Relaxed structures from a DFT study of interstitial Cu in Y3Al5O12 (Ia-3d)

They can include metastable forms and reference structures, such as a clean host or a free molecule. Learned potentials proposed many of the starting structures, and made any amorphous part.

A periodic cell (Al20CuO48Y12, charge +1), relaxed in DD-RSH-CAM:
81
Lattice="6.0052 6.0052 -6.0052 6.0052 6.0052 6.0052 6.0052 -6.0052 -6.0052" pbc="T T T"
O 11.611 0.624 -10.215
Al 10.494 0.021 -9.005
O 13.31 2.35 -8.68
O 10.869 3.234 -8.686
O 9.318 1.194 -8.401
Al 12.152 2.817 -7.496
O 8.426 3.409 -7.161
O 7.803 -0.355 -6.598
O 6.593 -4.199 -6.378
O 12.591 4.162 -6.405
O 11.445 1.747 -6.326
O 10.148 5.688 -6.227
Al 9.016 -1.484 -6.002
Y 9.012 1.499 -5.997
Y 15.017 4.52 -6.021
Al 8.863 4.498 -5.813
O 6.581 1.815 -5.632
O 13.791 6.376 -5.453
O 10.221 -0.359 -5.402
O 7.705 5.681 -5.346
O 8.418 -2.623 -4.803
O 14.436 2.636 -4.812
O 9.571 3.328 -4.744
Y 6.035 -2.999 -4.538
Y 12.006 2.999 -4.495
Al 6.031 3.082 -4.535
O 6.345 -0.583 -4.245
O 12.403 0.572 -4.191
O 11.698 5.405 -4.189
O 8.613 1.194 -3.567
O 15.358 4.821 -3.607
O 9.407 7.22 -3.621
Y 4.501 0.389 -3.386
O 4.785 2.543 -3.413
O 7.221 3.621 -3.375
O 13.229 8.462 -3.367
Al 7.468 -0.018 -2.989
Y 10.51 0.006 -3.003
Al 8.997 2.981 -2.985
Al 14.979 3.076 -2.996
Y 7.508 6.019 -3.01
Al 10.52 6.008 -3.017
Y 13.512 5.999 -2.99
O 10.795 2.406 -2.636
O 13.213 3.601 -2.641
O 8.622 -1.213 -2.416
O 2.661 1.248 -2.412
O 9.378 4.803 -2.416
O 6.25 0.584 -1.829
O 5.634 5.426 -1.797
O 11.664 6.616 -1.814
Cu 4.505 -1.421 -1.574
Al 12 3.005 -1.512
Y 5.995 3.052 -1.497
Y 12.004 9.031 -1.51
O 8.388 2.649 -1.225
O 3.59 3.395 -1.216
O 9.61 8.678 -1.237
O 10.207 0.379 -0.61
O 7.788 6.385 -0.614
O 11.419 4.225 -0.386
Al 12.042 6.005 -0.068
Al 8.98 7.543 -0.074
Al 11.974 0.03 0
Y 2.969 1.539 0.003
Al 8.994 1.509 -0.03
Y 9.015 4.51 -0.042
Al 6.014 5.994 0.027
Al 6.019 0.068 0.066
O 11.405 10.251 0.337
O 5.448 1.837 0.362
O 6.623 4.235 0.36
O 10.227 6.423 0.466
O 9.561 2.648 1.171
Al 6.017 3.04 1.499
O 8.76 4.838 2.424
O 4.804 3.619 2.631
Al 8.991 2.944 2.941
Al 3.037 3.008 2.979
Al 7.542 5.999 3.026
O 6.39 5.425 4.222

A periodic cell (Al20CuO48Y12, charge -1), relaxed in DD-RSH-CAM:
81
Lattice="6.0052 6.0052 -6.0052 6.0052 6.0052 6.0052 6.0052 -6.0052 -6.0052" pbc="T T T"
O 11.56 0.081 -10.133
Cu 10.585 1.614 -9.264
Al 10.504 -0.62 -8.85
O 13.315 2.488 -8.651
O 9.387 0.472 -8.075
Al 11.893 2.976 -7.623
O 8.486 3.437 -7.234
O 7.721 -0.403 -6.507
O 12.579 4.189 -6.38
O 11.45 1.774 -6.323
O 6.531 -4.181 -6.233
Y 9.06 1.476 -6.054
Al 9.027 -1.459 -6.035
Al 9.033 4.55 -5.981
Y 14.959 4.483 -6.037
Al 5.973 5.96 -5.965
Al 12.003 5.984 -6.006
O 6.637 1.833 -5.691
O 10.25 -0.377 -5.391
O 7.793 5.668 -5.411
O 13.797 6.376 -5.412
O 8.491 -2.592 -4.797
O 14.364 2.547 -4.811
O 9.621 3.374 -4.815
Y 6.157 -2.677 -4.466
Al 6.04 3.024 -4.539
Y 12.002 3.006 -4.536
O 6.41 -0.42 -4.251
O 12.365 0.598 -4.193
O 11.648 5.393 -4.211
O 15.258 4.6 -3.746
O 8.681 1.225 -3.609
O 9.385 7.229 -3.614
O 4.826 2.498 -3.365
O 7.254 3.574 -3.408
O 13.316 8.442 -3.313
Y 4.527 0.178 -3.069
Al 3.048 -2.701 -3.006
Y 10.513 0.016 -2.997
Al 7.528 0.053 -2.994
Al 9.017 3.011 -3.042
Al 14.93 2.953 -3.027
Y 13.516 5.944 -2.983
Al 10.512 6.015 -3.029
Y 7.475 6.06 -2.984
O 4.976 -1.821 -2.594
O 10.791 2.407 -2.623
O 13.178 3.554 -2.607
O 8.664 -1.17 -2.429
O 2.611 1.258 -2.36
O 9.363 4.816 -2.441
O 6.402 0.642 -1.779
O 11.656 6.627 -1.831
O 5.778 5.194 -1.692
Y 6.128 2.949 -1.46
Al 11.971 2.986 -1.454
Y 12.031 9.008 -1.513
O 8.426 2.634 -1.252
O 3.595 3.432 -1.263
O 9.614 8.652 -1.224
O 10.201 0.36 -0.563
O 7.801 6.368 -0.615
O 4.202 -0.269 -0.505
O 11.389 4.272 -0.398
Y 9.043 4.535 -0.069
Y 2.997 1.537 0.026
Al 8.993 1.515 -0.008
Al 6.035 5.977 0.037
Al 12.019 6.07 -0.03
Al 8.994 7.513 -0.046
O 11.412 10.155 0.275
O 5.454 1.812 0.4
O 6.682 4.197 0.433
O 10.239 6.428 0.545
O 9.507 2.748 1.126
Al 6.08 2.993 1.54
O 8.644 4.937 2.381
O 4.844 3.588 2.653
Al 3.046 3.02 3.006
Al 7.491 6.068 3.026
O 6.373 5.465 4.23

A periodic cell (Al20CuO48Y12, net moment 1 μB), relaxed in DD-RSH-CAM:
81
Lattice="6.0052 6.0052 -6.0052 6.0052 6.0052 6.0052 6.0052 -6.0052 -6.0052" pbc="T T T"
O 11.613 0.601 -10.218
Al 10.487 0.025 -9
O 13.304 2.361 -8.657
O 10.836 3.093 -8.66
O 9.287 1.163 -8.381
Al 12.117 2.828 -7.485
O 8.418 3.402 -7.165
O 7.797 -0.365 -6.591
O 6.593 -4.208 -6.361
O 12.598 4.167 -6.398
O 11.441 1.746 -6.299
O 10.178 5.667 -6.102
Al 9.005 -1.496 -5.99
Y 9.011 1.494 -6
Y 15.007 4.516 -6.018
Al 12.02 6.063 -5.943
Al 8.9 4.49 -5.829
O 6.565 1.822 -5.619
O 10.211 -0.368 -5.398
O 7.712 5.661 -5.357
O 13.793 6.374 -5.447
O 8.417 -2.638 -4.792
O 14.45 2.622 -4.816
O 9.573 3.306 -4.743
Y 6.015 -3 -4.508
Y 12.004 3.003 -4.49
Al 6.035 3.105 -4.525
O 6.357 -0.568 -4.259
O 12.394 0.57 -4.188
O 11.725 5.387 -4.16
O 8.621 1.193 -3.566
O 15.348 4.827 -3.614
O 9.402 7.222 -3.599
Y 4.5 0.446 -3.443
O 4.795 2.63 -3.382
O 7.236 3.627 -3.369
O 13.225 8.457 -3.364
Al 15 8.951 -3.052
Al 7.456 -0.005 -2.98
Y 10.508 0.007 -3.002
Al 9.004 2.983 -2.984
Al 14.985 3.083 -2.986
Y 7.506 6.015 -3.006
Al 10.526 6.004 -3.021
Y 13.512 5.991 -2.983
O 10.804 2.402 -2.628
O 13.218 3.594 -2.632
O 8.617 -1.207 -2.415
O 2.649 1.26 -2.425
O 9.383 4.803 -2.427
O 6.318 0.684 -1.803
O 5.627 5.438 -1.793
O 11.673 6.623 -1.819
Cu 4.511 -1.324 -1.676
Y 6.006 3.025 -1.489
Al 12.011 2.994 -1.499
Y 12.013 9.029 -1.506
O 8.411 2.655 -1.222
O 3.585 3.389 -1.201
O 9.609 8.685 -1.238
O 10.208 0.372 -0.612
O 7.773 6.38 -0.617
O 11.424 4.21 -0.379
Al 12.036 5.996 -0.074
Al 8.975 7.534 -0.095
Al 11.984 0.023 -0.001
Y 2.989 1.513 0.005
Al 8.994 1.503 -0.032
Y 9.005 4.5 -0.017
Al 6.006 5.992 0.027
O 11.405 10.253 0.329
O 5.44 1.834 0.385
O 6.601 4.232 0.354
O 10.216 6.39 0.38
O 9.568 2.626 1.176
Al 6.015 3.042 1.506
O 8.693 4.813 2.331
O 4.802 3.622 2.638
Al 3.026 3.011 2.986
Al 7.552 5.989 3.015
O 6.392 5.425 4.218

A periodic cell (Al20CuO48Y12, charge +3), relaxed in DD-RSH-CAM:
81
Lattice="6.0052 6.0052 -6.0052 6.0052 6.0052 6.0052 6.0052 -6.0052 -6.0052" pbc="T T T"
O 11.75 0.654 -10.442
Cu 10.187 0.752 -9.73
O 9.598 -0.976 -9.432
O 13.219 2.398 -8.637
O 9.287 1.05 -8.22
Al 10.111 -0.671 -7.722
Al 12.015 2.989 -7.502
O 9.542 -2.374 -7.259
O 8.418 3.389 -7.179
O 7.696 -0.371 -6.569
O 6.69 -4.154 -6.443
O 11.467 1.785 -6.353
O 12.605 4.226 -6.383
Y 14.999 4.505 -6.115
Al 9.053 4.535 -6.002
Al 8.795 -1.502 -5.862
Y 8.882 1.575 -5.888
O 10.14 -0.361 -5.817
O 6.567 1.815 -5.615
O 7.844 5.672 -5.437
O 13.835 6.351 -5.383
O 14.504 2.724 -4.786
O 9.627 3.399 -4.791
O 8.389 -2.686 -4.739
Y 6.098 -2.947 -4.513
Y 11.992 3.028 -4.53
Al 5.98 3.058 -4.488
O 6.403 -0.597 -4.195
O 12.355 0.581 -4.211
O 11.611 5.437 -4.222
O 8.694 1.193 -3.602
O 9.356 7.225 -3.611
O 7.26 3.571 -3.385
O 4.802 2.475 -3.291
O 13.256 8.443 -3.344
Y 7.476 6.002 -3.052
Y 4.552 0.021 -2.985
Al 7.538 0 -2.991
Al 9.058 3.051 -3.01
Al 10.468 6.022 -3.007
Y 13.387 6.004 -3.004
Al 9.022 8.978 -2.976
Al 2.944 -2.858 -2.905
Y 10.544 0.039 -2.915
O 13.26 3.649 -2.685
O 4.771 -2.462 -2.632
O 10.823 2.452 -2.648
O 8.672 -1.21 -2.41
O 2.663 1.221 -2.416
O 9.344 4.819 -2.398
O 6.429 0.613 -1.779
O 11.606 6.608 -1.793
O 5.811 5.364 -1.727
Y 6.188 2.944 -1.48
Al 12.033 3.052 -1.523
Y 11.981 9.008 -1.493
O 8.476 2.677 -1.163
O 9.624 8.646 -1.219
O 4.24 -0.337 -0.619
O 10.23 0.372 -0.648
O 7.877 6.405 -0.543
O 11.372 4.208 -0.342
Al 6.009 0 -0.002
Y 3.029 1.493 0.015
Al 9.004 1.468 -0.047
Y 9.027 4.579 -0.021
Al 6.147 6.05 0.02
Al 11.965 6.035 0.018
Al 9.066 7.549 0.027
O 11.421 10.245 0.336
O 5.431 1.822 0.355
O 6.663 4.227 0.399
O 10.243 6.401 0.643
O 9.7 2.335 1.402
Al 6.022 3.029 1.514
O 8.684 4.812 2.388
O 4.793 3.631 2.62
Al 7.528 6.018 2.979
Al 8.994 8.927 2.985
O 6.417 5.414 4.191
Al 6.091 6.009 5.905

A periodic cell (Al20CuO48Y12, charge +3, net moment 2 μB), relaxed in HSE06:
81
Lattice="6.0052 6.0052 -6.0052 6.0052 6.0052 6.0052 6.0052 -6.0052 -6.0052" pbc="T T T"
O 11.919 0.865 -10.559
Cu 10.248 0.775 -9.82
O 13.231 2.405 -8.593
O 9.343 0.998 -8.183
Al 10.077 -0.676 -7.804
Al 12.014 2.987 -7.469
O 9.567 -2.396 -7.237
O 8.421 3.372 -7.204
O 6.743 -4.235 -6.574
O 7.703 -0.386 -6.547
O 12.626 4.224 -6.362
O 11.44 1.776 -6.341
Al 6.111 5.898 -6.093
Al 9.082 4.511 -6.028
Y 15.006 4.506 -6.035
Al 12.031 5.999 -6.007
Y 8.932 1.556 -5.927
Al 8.825 -1.507 -5.845
O 10.18 -0.379 -5.769
O 6.582 1.813 -5.622
O 7.88 5.645 -5.453
O 13.824 6.37 -5.386
O 14.446 2.673 -4.78
O 9.651 3.386 -4.799
O 8.348 -2.699 -4.734
Al 5.989 3.027 -4.475
Y 11.997 3.01 -4.52
Y 6.066 -2.848 -4.406
O 6.383 -0.573 -4.174
O 12.343 0.588 -4.202
O 11.612 5.432 -4.23
O 8.692 1.191 -3.62
O 9.371 7.232 -3.604
O 15.465 4.876 -3.476
O 7.259 3.585 -3.39
O 4.793 2.431 -3.292
O 13.244 8.429 -3.34
Y 7.488 6.016 -3.055
Al 7.535 0.019 -2.974
Y 4.53 0.077 -2.981
Al 9.04 3.041 -3.025
Al 14.988 3.004 -3.027
Al 10.483 6.014 -3
Y 13.426 6.027 -3.031
Al 2.946 -2.86 -2.946
Y 10.53 0.024 -2.921
Al 9.015 8.992 -2.95
O 13.216 3.672 -2.663
O 4.777 -2.434 -2.612
O 10.797 2.423 -2.643
O 8.66 -1.205 -2.386
O 9.358 4.81 -2.39
O 2.59 1.275 -2.336
O 6.422 0.637 -1.767
O 5.79 5.345 -1.78
O 11.622 6.607 -1.785
Al 11.973 3.107 -1.553
Y 6.173 2.961 -1.483
Y 11.985 8.989 -1.491
O 8.447 2.669 -1.199
O 9.645 8.657 -1.196
O 4.263 -0.345 -0.648
O 10.251 0.377 -0.625
O 7.854 6.387 -0.575
O 11.373 4.177 -0.306
Al 8.999 1.49 -0.052
Y 9.014 4.548 -0.002
Al 6.115 6.037 0.015
Al 11.979 6.05 0.022
Al 9.045 7.529 0.019
Y 3.12 1.485 0.066
O 5.413 1.823 0.362
O 6.669 4.225 0.396
O 11.415 10.245 0.384
O 10.24 6.389 0.64
O 9.631 2.466 1.341
Al 6.015 3.034 1.517
O 8.685 4.844 2.394
O 4.776 3.642 2.617
Al 7.517 6.031 2.992
O 6.412 5.359 4.192

A periodic cell (Al20CuO48Y12, charge +1), relaxed in HSE06:
81
Lattice="6.0052 6.0052 -6.0052 6.0052 6.0052 6.0052 6.0052 -6.0052 -6.0052" pbc="T T T"
O 11.691 0.238 -10.151
Al 10.492 -0.182 -8.855
O 13.252 2.401 -8.667
O 9.402 1.166 -8.4
Al 11.996 2.984 -7.545
O 8.437 3.378 -7.224
O 7.808 -0.371 -6.597
O 11.409 1.788 -6.391
O 12.592 4.199 -6.403
O 6.603 -4.174 -6.261
Al 9.08 -1.464 -6.034
Y 9.019 1.517 -5.999
Al 9.037 4.515 -6.017
Y 15.006 4.501 -6.004
Al 6.065 5.951 -6.028
Al 11.994 5.984 -6.016
O 6.624 1.82 -5.659
O 10.246 -0.332 -5.389
O 7.834 5.652 -5.432
O 13.754 6.333 -5.426
O 8.538 -2.587 -4.785
O 14.395 2.643 -4.789
O 9.634 3.384 -4.806
Cu 4.565 -4.434 -4.502
Y 6.375 -2.627 -4.505
Al 6.001 3.025 -4.519
Y 12.011 3.009 -4.504
O 6.414 -0.463 -4.224
O 12.385 0.632 -4.205
O 11.644 5.394 -4.221
O 8.669 1.245 -3.621
O 15.335 4.752 -3.584
O 9.396 7.229 -3.608
O 4.796 2.411 -3.376
O 7.216 3.643 -3.406
O 13.201 8.391 -3.317
Y 4.502 0.048 -3.011
Y 10.518 0.018 -3.011
Al 7.537 0.078 -2.976
Al 9.009 3.033 -3.042
Al 14.986 2.992 -2.995
Y 7.546 6.009 -2.969
Al 10.522 6.009 -3.015
Y 13.501 6.003 -3.005
Al 9.074 9.008 -2.972
O 4.827 -2.4 -2.751
O 10.789 2.407 -2.618
O 13.201 3.591 -2.608
O 8.631 -1.193 -2.412
O 2.64 1.234 -2.371
O 9.387 4.807 -2.402
O 6.381 0.631 -1.781
O 11.645 6.617 -1.798
O 5.681 5.345 -1.7
Y 6.012 3.015 -1.502
Al 11.986 2.995 -1.466
Y 12.002 9.005 -1.502
O 8.342 2.683 -1.305
O 3.629 3.386 -1.225
O 9.614 8.649 -1.207
O 4.23 -0.357 -0.634
O 10.171 0.401 -0.609
O 7.803 6.391 -0.603
O 11.401 4.25 -0.342
Al 8.82 1.489 -0.155
Y 3.043 1.507 0.005
Y 9.005 4.549 -0.037
Al 6.03 6.013 0.037
Al 12.004 6.077 -0.033
Al 9.006 7.526 0.01
O 11.388 10.206 0.313
O 5.407 1.798 0.372
O 6.639 4.219 0.401
O 10.225 6.399 0.602
O 9.236 2.688 1.141
Al 6.021 3.004 1.514
O 8.648 4.837 2.427
O 4.816 3.628 2.655
Al 8.946 3.069 3.023
Al 7.511 6.041 3.012
O 6.375 5.441 4.218

A periodic cell (Al20CuO48Y12, charge +3, net moment 2 μB), relaxed in DD-RSH-CAM:
81
Lattice="6.0052 6.0052 -6.0052 6.0052 6.0052 6.0052 6.0052 -6.0052 -6.0052" pbc="T T T"
O 11.946 0.868 -10.559
Cu 10.273 0.768 -9.818
O 13.237 2.425 -8.59
O 9.341 0.973 -8.176
Al 10.083 -0.686 -7.789
Al 12.016 2.984 -7.47
O 9.545 -2.396 -7.237
O 8.431 3.371 -7.208
O 6.748 -4.221 -6.635
O 7.683 -0.392 -6.525
O 12.612 4.221 -6.362
O 11.471 1.774 -6.34
Al 6.122 5.891 -6.07
Al 9.083 4.508 -6.035
Y 14.994 4.501 -6.039
Al 12.03 5.997 -6.008
Al 8.812 -1.511 -5.856
Y 8.923 1.543 -5.935
O 10.162 -0.386 -5.816
O 6.57 1.811 -5.622
O 7.892 5.65 -5.473
O 13.816 6.366 -5.393
O 14.46 2.674 -4.782
O 9.637 3.38 -4.811
O 8.358 -2.699 -4.739
Al 5.993 3.022 -4.473
Y 11.992 3.007 -4.529
Y 6.071 -2.849 -4.396
O 6.377 -0.568 -4.164
O 12.33 0.562 -4.198
O 11.61 5.444 -4.229
O 8.694 1.186 -3.61
O 9.371 7.238 -3.593
O 15.455 4.866 -3.45
O 7.263 3.573 -3.394
O 4.802 2.439 -3.292
O 13.239 8.443 -3.334
Y 7.479 6.029 -3.06
Al 7.536 0.016 -2.976
Y 4.535 0.089 -2.979
Al 14.994 3.006 -3.031
Al 9.038 3.051 -3.037
Al 10.483 6.02 -3.002
Y 13.426 6.027 -3.032
Y 10.53 0.041 -2.889
Al 9.021 8.998 -2.947
O 13.202 3.667 -2.676
O 4.775 -2.467 -2.612
O 10.789 2.447 -2.648
O 8.667 -1.2 -2.393
O 2.605 1.272 -2.369
O 9.36 4.814 -2.41
O 6.428 0.627 -1.766
O 5.792 5.35 -1.778
O 11.621 6.594 -1.786
Al 11.952 3.152 -1.578
Y 6.187 2.961 -1.487
Y 11.98 8.985 -1.489
O 8.457 2.668 -1.195
O 9.635 8.658 -1.194
O 4.267 -0.347 -0.635
O 10.236 0.372 -0.588
O 7.857 6.385 -0.552
O 11.376 4.173 -0.302
Al 8.988 1.49 -0.043
Y 9.01 4.548 0.003
Al 6.121 6.033 0.008
Al 11.974 6.05 0.027
Al 9.046 7.531 0.02
Y 3.144 1.485 0.074
O 5.422 1.826 0.364
O 6.659 4.22 0.395
O 11.441 10.241 0.385
O 10.238 6.389 0.627
O 9.609 2.456 1.341
Al 6.017 3.037 1.519
O 8.684 4.847 2.411
O 4.782 3.632 2.624
Al 7.515 6.034 2.995
Al 8.946 3.152 3.06
O 6.409 5.392 4.206

A periodic cell (Al20CuO48Y12, charge +2, net moment 1 μB), relaxed in DD-RSH-CAM:
81
Lattice="6.0052 6.0052 -6.0052 6.0052 6.0052 6.0052 6.0052 -6.0052 -6.0052" pbc="T T T"
O 11.618 0.577 -10.268
Al 10.526 0.052 -8.997
O 13.28 2.323 -8.792
O 9.37 1.258 -8.433
O 8.416 3.398 -7.231
Cu 11.172 3.72 -7.159
Al 13.226 2.321 -7.083
O 7.807 -0.351 -6.634
O 6.602 -4.202 -6.363
O 11.568 1.869 -6.447
O 12.865 3.972 -6.313
Al 9.022 -1.477 -6.049
Al 6.048 -0.021 -6.025
Al 11.961 -0.003 -5.992
Y 8.947 1.51 -5.998
Al 8.95 4.494 -5.967
Y 15.086 4.554 -5.913
O 6.618 1.808 -5.677
O 10.207 -0.311 -5.458
O 7.803 5.673 -5.446
O 13.812 6.386 -5.432
O 8.459 -2.626 -4.86
O 9.619 3.357 -4.808
O 14.485 2.609 -4.69
Y 5.977 -2.991 -4.475
Al 6.018 3.007 -4.536
Y 12.018 2.997 -4.395
O 6.408 -0.569 -4.238
O 12.33 0.645 -4.211
O 11.682 5.432 -4.235
O 9.415 7.215 -3.666
O 8.634 1.226 -3.587
O 15.393 4.824 -3.569
O 4.825 2.415 -3.391
O 7.229 3.624 -3.426
O 13.22 8.443 -3.415
Y 7.52 5.964 -3.171
Y 4.501 0.026 -3.094
Al 7.512 -0.014 -3.001
Y 10.487 0.017 -2.986
Al 3.027 3.026 -2.962
Al 9.003 3.004 -3.003
Al 10.524 6.022 -3.016
Y 13.531 6.025 -2.985
O 4.615 -2.273 -2.882
O 10.787 2.441 -2.6
O 13.227 3.598 -2.604
O 8.663 -1.225 -2.472
O 2.666 1.202 -2.364
O 9.358 4.828 -2.418
O 6.364 0.521 -1.765
O 5.704 5.471 -1.81
O 11.639 6.633 -1.798
Al 12.008 3.02 -1.464
Y 6.011 3.052 -1.546
Y 12.123 9.059 -1.532
O 8.365 2.662 -1.25
O 3.638 3.392 -1.232
O 9.245 8.639 -1.16
O 4.325 -0.557 -0.59
O 10.205 0.383 -0.631
O 7.779 6.632 -0.542
O 11.416 4.231 -0.357
Al 8.989 1.52 -0.067
Al 11.988 0.047 -0.039
Y 2.997 1.543 -0.029
Y 9.008 4.494 -0.03
Al 6.057 0.142 0.054
Al 9.171 7.511 0.18
O 5.41 1.834 0.331
O 6.584 4.264 0.332
O 11.406 10.201 0.315
O 10.286 6.321 0.61
O 9.549 2.657 1.123
Al 5.999 3.047 1.476
O 8.55 4.863 2.299
O 4.807 3.579 2.665
Al 3.026 3.025 2.884
Al 8.955 3.037 2.882
Al 7.487 6.055 2.993
O 6.367 5.439 4.205

A periodic cell (Al20CuO48Y12, charge +2, atomic moments summing to 1 μB), relaxed in r2SCAN:
81
Lattice="6.0052 6.0052 -6.0052 6.0052 6.0052 6.0052 6.0052 -6.0052 -6.0052" pbc="T T T"
O 11.618 0.593 -10.269
Al 10.528 0.053 -8.994
O 13.282 2.329 -8.79
O 9.373 1.26 -8.412
O 8.373 3.4 -7.246
Al 13.205 2.35 -7.076
Cu 11.173 3.736 -7.15
O 7.804 -0.357 -6.648
O 6.625 -4.205 -6.365
O 11.546 1.885 -6.446
O 12.861 4.029 -6.305
Al 9.026 -1.474 -6.048
Al 6.05 -0.024 -6.021
Al 11.977 -0.013 -5.992
Y 8.967 1.509 -6.017
Al 8.948 4.49 -5.986
Y 15.105 4.566 -5.918
O 6.624 1.795 -5.671
O 10.222 -0.316 -5.444
O 7.798 5.668 -5.437
O 13.818 6.39 -5.408
O 8.44 -2.616 -4.854
O 9.618 3.367 -4.801
O 14.458 2.61 -4.708
Y 5.976 -2.991 -4.473
Al 6.021 3.004 -4.536
Y 11.998 3.016 -4.395
O 6.411 -0.597 -4.235
O 12.34 0.655 -4.228
O 11.667 5.413 -4.245
O 9.419 7.222 -3.672
O 8.628 1.228 -3.608
O 15.406 4.814 -3.579
O 4.811 2.4 -3.404
O 7.231 3.63 -3.426
O 13.209 8.409 -3.418
Y 7.522 5.967 -3.152
Y 4.502 0.021 -3.076
Al 7.514 -0.014 -3.001
Y 10.491 0.017 -2.996
Al 3.025 3.025 -2.967
Al 8.999 3.002 -3.004
Al 10.523 6.018 -3.016
Y 13.528 6.019 -2.991
O 4.604 -2.292 -2.856
O 10.779 2.425 -2.594
O 13.235 3.616 -2.602
O 8.658 -1.227 -2.437
O 2.66 1.211 -2.361
O 9.364 4.819 -2.403
O 6.374 0.553 -1.766
O 5.702 5.463 -1.799
O 11.628 6.645 -1.79
Y 6.014 3.034 -1.546
Al 12.014 3.014 -1.468
Y 12.077 9.04 -1.537
O 8.358 2.654 -1.25
O 3.655 3.396 -1.233
O 9.307 8.638 -1.178
O 4.315 -0.532 -0.619
O 10.221 0.395 -0.641
O 7.778 6.634 -0.568
O 11.404 4.232 -0.366
Al 8.995 1.521 -0.06
Al 11.999 0.042 -0.041
Al 6.067 0.114 0.042
Y 3.004 1.538 -0.025
Y 9.01 4.5 -0.028
Al 9.182 7.509 0.172
O 5.396 1.818 0.335
O 6.606 4.259 0.334
O 11.407 10.211 0.323
O 10.295 6.316 0.625
O 9.566 2.655 1.14
Al 5.998 3.038 1.471
O 8.546 4.849 2.296
O 4.799 3.603 2.643
Al 3.029 3.028 2.887
Al 8.933 3.029 2.901
Al 7.487 6.056 2.99
O 6.369 5.428 4.203
